Relaxed structures: Pb2SnTi3O9

In Pb2SnTi3O9, every Ti atom was replaced by Zr, Nb or Hf. Each began in the structure of Pb2SnTi3O9, and the atoms and the lattice relaxed within its symmetry.

Pb2SnTi3O9 (Cmmm), unstable to distortion according to a learned potential, relaxed in PBEsol (VASP):
{"group": "Cmmm", "cell": {"a": 5.537, "b": 16.607, "c": 3.915}, "sites": [["O", "2a", 0, 0, 0], ["O", "4f", 0.25, 0.25, 0.5], ["O", "4i", 0, 0.3345, 0], ["O", "8q", 0.2491, 0.4171, 0.5], ["Pb", "4i", 0, 0.1663, 0], ["Sn", "2b", 0, 0.5, 0], ["Ti", "2d", 0, 0, 0.5], ["Ti", "4j", 0, 0.3337, 0.5]]}

Pb2SnTi3O9 (Cmmm), unstable to distortion according to a learned potential, relaxed in LDA (SIESTA):
{"group": "Cmmm", "cell": {"a": 5.501, "b": 16.498, "c": 3.889}, "sites": [["O", "2a", 0, 0, 0], ["O", "4f", 0.25, 0.25, 0.5], ["O", "4i", 0, 0.3345, 0], ["O", "8q", 0.2489, 0.4172, 0.5], ["Pb", "4i", 0, 0.1665, 0], ["Sn", "2b", 0, 0.5, 0], ["Ti", "2d", 0, 0, 0.5], ["Ti", "4j", 0, 0.3337, 0.5]]}

Pb2SnZr3O9 (Cmmm), unstable to distortion according to a learned potential, relaxed in PBEsol (VASP):
{"group": "Cmmm", "cell": {"a": 5.864, "b": 17.624, "c": 4.119}, "sites": [["O", "2a", 0, 0, 0], ["O", "4f", 0.25, 0.25, 0.5], ["O", "4i", 0, 0.348, 0], ["O", "8q", 0.2434, 0.0843, 0.5], ["Pb", "4i", 0, 0.1535, 0], ["Sn", "2b", 0, 0.5, 0], ["Zr", "2d", 0, 0, 0.5], ["Zr", "4j", 0, 0.3315, 0.5]]}

Pb2SnNb3O9 (Cmmm), unstable to distortion according to a learned potential, relaxed in PBEsol (VASP):
{"group": "Cmmm", "cell": {"a": 5.7, "b": 17.118, "c": 4.03}, "sites": [["Nb", "2d", 0, 0, 0.5], ["Nb", "4j", 0, 0.3336, 0.5], ["O", "2a", 0, 0, 0], ["O", "4f", 0.25, 0.25, 0.5], ["O", "4i", 0, 0.3337, 0], ["O", "8q", 0.2499, 0.4167, 0.5], ["Pb", "4i", 0, 0.166, 0], ["Sn", "2b", 0, 0.5, 0]]}

Pb2SnHf3O9 (Cmmm), unstable to distortion according to a learned potential, relaxed in PBEsol (VASP):
{"group": "Cmmm", "cell": {"a": 5.806, "b": 17.426, "c": 4.097}, "sites": [["Hf", "2d", 0, 0, 0.5], ["Hf", "4j", 0, 0.3324, 0.5], ["O", "2a", 0, 0, 0], ["O", "4f", 0.25, 0.25, 0.5], ["O", "4i", 0, 0.3422, 0], ["O", "8q", 0.2465, 0.0838, 0.5], ["Pb", "4i", 0, 0.1587, 0], ["Sn", "2b", 0, 0.5, 0]]}

Pb2SnHf3O9 (Cmmm), unstable to distortion according to a learned potential, relaxed in LDA (SIESTA):
{"group": "Cmmm", "cell": {"a": 5.764, "b": 17.294, "c": 4.073}, "sites": [["Hf", "2d", 0, 0, 0.5], ["Hf", "4j", 0, 0.333, 0.5], ["O", "2a", 0, 0, 0], ["O", "4f", 0.25, 0.25, 0.5], ["O", "4i", 0, 0.3382, 0], ["O", "8q", 0.2486, 0.0835, 0.5], ["Pb", "4i", 0, 0.1631, 0], ["Sn", "2b", 0, 0.5, 0]]}

Pb2SnHf3O9 (Cmmm), held on the lattice of Pb2SnTi3O9, relaxed in r2SCAN (VASP):
{"group": "Cmmm", "cell": {"a": 5.563, "b": 16.686, "c": 3.933}, "sites": [["Hf", "2d", 0, 0, 0.5], ["Hf", "4j", 0, 0.3329, 0.5], ["O", "2a", 0, 0, 0], ["O", "4f", 0.25, 0.25, 0.5], ["O", "4i", 0, 0.3418, 0], ["O", "8q", 0.2477, 0.0838, 0.5], ["Pb", "4i", 0, 0.1625, 0], ["Sn", "2b", 0, 0.5, 0]]}

Pb2SnHf3O9 (Cmmm), held on the lattice of Pb2SnTi3O9, relaxed in PBEsol (VASP):
{"group": "Cmmm", "cell": {"a": 5.537, "b": 16.607, "c": 3.915}, "sites": [["Hf", "2d", 0, 0, 0.5], ["Hf", "4j", 0, 0.3326, 0.5], ["O", "2a", 0, 0, 0], ["O", "4f", 0.25, 0.25, 0.5], ["O", "4i", 0, 0.3453, 0], ["O", "8q", 0.2466, 0.0841, 0.5], ["Pb", "4i", 0, 0.1612, 0], ["Sn", "2b", 0, 0.5, 0]]}
